Relaxed structures: KPH

In KPH, a fraction x of the P atoms was replaced by As. Every composition used one cell of 12 atoms with 4 of these sites, and the atoms and the lattice relaxed.

K2AsPH2 (P1), relaxed in PBEsol (GPAW):
12
Lattice="-2.5734 5.445 1.0127 3.1678 0.0524 5.5576 4.2285 5.3756 -4.804" pbc="T T T"
K 2.306 2.803 -2.135
H 2.397 9.516 -1.669
As 4.813 4.904 -1.362
P -0.048 3.212 0.334
H 3.539 2.813 0.387
K 2.387 5.404 0.861
P 2.364 8.649 1.217
H 5.95 8.249 1.27
K 4.799 10.841 1.744
H 3.154 4.132 3.005
K 0.489 2.864 3.552
As 2.996 4.965 4.325

KAsH (P1), relaxed in PBEsol (GPAW):
12
Lattice="-2.4019 5.5845 0.9648 3.352 0.1726 5.6517 4.0878 5.5777 -4.5534" pbc="T T T"
H 2.781 10.003 -1.492
As 4.771 5.178 -1.15
K -0.009 8.444 -1.018
As -0.032 3.267 0.39
H 3.379 2.903 0.546
K 2.311 5.623 1.039
K 7.232 5.706 1.106
As 2.487 8.934 1.421
H 5.898 8.57 1.578
H 3.614 4.508 3.128
K 0.824 2.949 3.602
As 3.202 5.268 4.435
